Relaxed structures: MgFeF4

Films of MgFeF4 with (100) faces were cut to different thicknesses. Each has the bulk's composition, and bare surfaces. Indices refer to the conventional cell of the ordered crystal (Cmmm). On the tetragonal axes of the simpler crystal in which Mg and Fe aren't told apart, (100) is of the type {110}. The in-plane lattice was held at the bulk's, and all atoms relaxed.

The (100) surface of MgFeF4 (Cmmm), 13.4 Å film, spin-polarized, relaxed in PBEsol (VASP):
24
Lattice="3.0228 0 0 0 6.8085 0 0 0 25.6452" pbc="T T F"
F 1.511 3.404 6.43
Mg 0 3.404 7.544
F 0 1.324 7.68
F 0 5.484 7.68
Fe 1.511 0 7.989
F 1.511 3.404 8.996
F 1.511 0 9.991
Fe 1.511 3.404 10.993
F 0 1.986 11.163
F 0 4.823 11.163
Mg 0 0 11.305
F 1.511 0 12.572
F 1.511 3.404 13.073
Mg 0 3.404 14.34
F 0 1.419 14.482
F 0 5.39 14.482
Fe 1.511 0 14.652
F 1.511 3.404 15.654
F 1.511 0 16.65
Fe 1.511 3.404 17.656
F 0 2.08 17.965
F 0 4.729 17.965
Mg 0 0 18.101
F 1.511 0 19.215
